Relaxed structures: MgO2

In MgO2, one Mg atom in 16 was replaced by Te or Pb. All runs used one cell of 48 atoms, in which the atoms and the lattice relaxed.

MgO2 (Pa-3), relaxed in LDA (SIESTA):
{"group": "Pa-3", "cell": {"a": 4.798}, "sites": [["Mg", "4b", 0, 0, 0.5], ["O", "8c", 0.0889, 0.0889, 0.0889]]}

Te substituting for Mg in MgO2 (Pa-3), 1 in 16, spin-polarized, relaxed in r2SCAN (our DFT code):
{"group": "R-3", "cell": {"a": 13.833, "c": 8.465}, "sites": [["Mg", "9e", 0, 0.5, 0], ["Mg", "18f", 0.0009, 0.7472, 0.0034], ["Mg", "18f", 0.0825, 0.1693, 0.6618], ["O", "6c", 0, 0, 0.4115], ["O", "18f", 0.001, 0.5, 0.5881], ["O", "18f", 0.0188, 0.1388, 0.1414], ["O", "18f", 0.024, 0.6354, 0.1407], ["O", "18f", 0.0281, 0.22, 0.4676], ["O", "18f", 0.0495, 0.8467, 0.2034], ["Te", "3a", 0, 0, 0]]}

Te substituting for Mg in MgO2 (Pa-3), 1 in 16, spin-polarized, relaxed in PBEsol (our DFT code):
{"group": "R-3", "cell": {"a": 13.839, "c": 8.484}, "sites": [["Mg", "9e", 0, 0.5, 0], ["Mg", "18f", 0.0009, 0.7472, 0.0035], ["Mg", "18f", 0.0823, 0.1692, 0.6617], ["O", "6c", 0, 0, 0.4121], ["O", "18f", 0.0011, 0.5002, 0.5875], ["O", "18f", 0.0196, 0.1395, 0.1423], ["O", "18f", 0.0244, 0.6356, 0.141], ["O", "18f", 0.028, 0.2201, 0.4677], ["O", "18f", 0.0498, 0.8474, 0.203], ["Te", "3a", 0, 0, 0]]}

Te substituting for Mg in MgO2 (Pa-3), 1 in 16, spin-polarized, relaxed in HSE06 (our DFT code):
{"group": "R-3", "cell": {"a": 13.751, "c": 8.64}, "sites": [["Mg", "9e", 0, 0.5, 0], ["Mg", "18f", 0.0005, 0.2517, 0.9999], ["Mg", "18f", 0.0843, 0.1695, 0.6581], ["O", "6c", 0, 0, 0.4151], ["O", "18f", 0.0022, 0.5015, 0.5848], ["O", "18f", 0.0249, 0.6376, 0.1396], ["O", "18f", 0.0293, 0.152, 0.1665], ["O", "18f", 0.0301, 0.2223, 0.473], ["O", "18f", 0.0526, 0.8525, 0.204], ["Te", "3a", 0, 0, 0]]}

Pb substituting for Mg in MgO2 (Pa-3), 1 in 16, relaxed in r2SCAN (our DFT code):
{"group": "R-3", "cell": {"a": 13.838, "c": 8.511}, "sites": [["Mg", "9e", 0, 0.5, 0], ["Mg", "18f", 0.0007, 0.255, 0.9988], ["Mg", "18f", 0.0833, 0.9143, 0.6613], ["O", "6c", 0, 0, 0.4118], ["O", "18f", 0.0014, 0.5014, 0.5878], ["O", "18f", 0.0267, 0.6378, 0.1392], ["O", "18f", 0.0275, 0.1584, 0.1578], ["O", "18f", 0.0324, 0.2211, 0.4728], ["O", "18f", 0.0524, 0.854, 0.1986], ["Pb", "3a", 0, 0, 0]]}

Pb substituting for Mg in MgO2 (Pa-3), 1 in 16, relaxed in PBEsol (our DFT code):
{"group": "R-3", "cell": {"a": 13.844, "c": 8.528}, "sites": [["Mg", "9e", 0, 0.5, 0], ["Mg", "18f", 0.0008, 0.2549, 0.9984], ["Mg", "18f", 0.0834, 0.9146, 0.6614], ["O", "6c", 0, 0, 0.4124], ["O", "18f", 0.0013, 0.5015, 0.5872], ["O", "18f", 0.0266, 0.6376, 0.1397], ["O", "18f", 0.0279, 0.158, 0.1577], ["O", "18f", 0.032, 0.2211, 0.4729], ["O", "18f", 0.0526, 0.8541, 0.1987], ["Pb", "3a", 0, 0, 0]]}

Pb substituting for Mg in MgO2 (Pa-3), 1 in 16, relaxed in HSE06 (our DFT code):
{"group": "R-3", "cell": {"a": 13.844, "c": 8.504}, "sites": [["Mg", "9e", 0, 0.5, 0], ["Mg", "18f", 0.0005, 0.2548, 0.9995], ["Mg", "18f", 0.0832, 0.9142, 0.6614], ["O", "6c", 0, 0, 0.4135], ["O", "18f", 0.0013, 0.5012, 0.5862], ["O", "18f", 0.0279, 0.7226, 0.4724], ["O", "18f", 0.0284, 0.1584, 0.158], ["O", "18f", 0.0318, 0.2217, 0.4735], ["O", "18f", 0.0533, 0.8553, 0.1982], ["Pb", "3a", 0, 0, 0]]}

Pb substituting for Mg in MgO2 (Pa-3), 1 in 16, relaxed in LDA (SIESTA):
{"group": "R-3", "cell": {"a": 13.709, "c": 8.465}, "sites": [["Mg", "9e", 0, 0.5, 0], ["Mg", "18f", 0.0008, 0.2552, 0.9977], ["Mg", "18f", 0.0835, 0.9148, 0.6613], ["O", "6c", 0, 0, 0.4121], ["O", "18f", 0.0013, 0.5017, 0.5876], ["O", "18f", 0.0262, 0.637, 0.1403], ["O", "18f", 0.0281, 0.1588, 0.1582], ["O", "18f", 0.0322, 0.2208, 0.4724], ["O", "18f", 0.0518, 0.8532, 0.1989], ["Pb", "3a", 0, 0, 0]]}
